Relaxed structures: SiGe

Biaxial strain was applied to SiGe in the (0001) plane. Positive strain is tensile. The atoms and the rest of the lattice relaxed, so that the only stress is the imposed one.

SiGe (P3m1), relaxed in PBEsol (GPAW):
{"group": "P3m1", "cell": {"a": 3.923, "c": 12.856}, "sites": [["Ge", "1a", 0, 0, 0.5927], ["Ge", "1b", "1/3", "2/3", 0.1518], ["Ge", "1b", "1/3", "2/3", 0.3444], ["Ge", "1c", "2/3", "1/3", 0.6601], ["Si", "1a", 0, 0, 0.0894], ["Si", "1a", 0, 0, 0.4064], ["Si", "1a", 0, 0, 0.9067], ["Si", "1c", "2/3", "1/3", 0.8485]]}

SiGe (P3m1), +1% biaxial strain in the (0001) plane, relaxed in PBEsol (GPAW):
{"group": "P3m1", "cell": {"a": 3.962, "c": 12.809}, "sites": [["Ge", "1a", 0, 0, 0.5931], ["Ge", "1b", "1/3", "2/3", 0.1513], ["Ge", "1b", "1/3", "2/3", 0.3449], ["Ge", "1c", "2/3", "1/3", 0.6596], ["Si", "1a", 0, 0, 0.0898], ["Si", "1a", 0, 0, 0.406], ["Si", "1a", 0, 0, 0.9063], ["Si", "1c", "2/3", "1/3", 0.849]]}

SiGe (P3m1), +2% biaxial strain in the (0001) plane, relaxed in PBEsol (GPAW):
{"group": "P3m1", "cell": {"a": 4.001, "c": 12.765}, "sites": [["Ge", "1a", 0, 0, 0.5935], ["Ge", "1b", "1/3", "2/3", 0.1507], ["Ge", "1b", "1/3", "2/3", 0.3454], ["Ge", "1c", "2/3", "1/3", 0.6591], ["Si", "1a", 0, 0, 0.0902], ["Si", "1a", 0, 0, 0.4056], ["Si", "1a", 0, 0, 0.906], ["Si", "1c", "2/3", "1/3", 0.8494]]}

SiGe (P3m1), +3% biaxial strain in the (0001) plane, relaxed in PBEsol (GPAW):
{"group": "P3m1", "cell": {"a": 4.04, "c": 12.71}, "sites": [["Ge", "1a", 0, 0, 0.5941], ["Ge", "1b", "1/3", "2/3", 0.1501], ["Ge", "1b", "1/3", "2/3", 0.346], ["Ge", "1c", "2/3", "1/3", 0.6584], ["Si", "1a", 0, 0, 0.0907], ["Si", "1a", 0, 0, 0.4051], ["Si", "1a", 0, 0, 0.9056], ["Si", "1c", "2/3", "1/3", 0.85]]}

SiGe (P3m1), +3% biaxial strain in the (0001) plane, other dimensions held, relaxed in PBEsol (GPAW):
{"group": "P3m1", "cell": {"a": 4.04, "c": 12.856}, "sites": [["Ge", "1a", 0, 0, 0.5937], ["Ge", "1b", "1/3", "2/3", 0.1505], ["Ge", "1b", "1/3", "2/3", 0.3456], ["Ge", "1c", "2/3", "1/3", 0.6589], ["Si", "1a", 0, 0, 0.0901], ["Si", "1a", 0, 0, 0.4057], ["Si", "1a", 0, 0, 0.9061], ["Si", "1c", "2/3", "1/3", 0.8495]]}
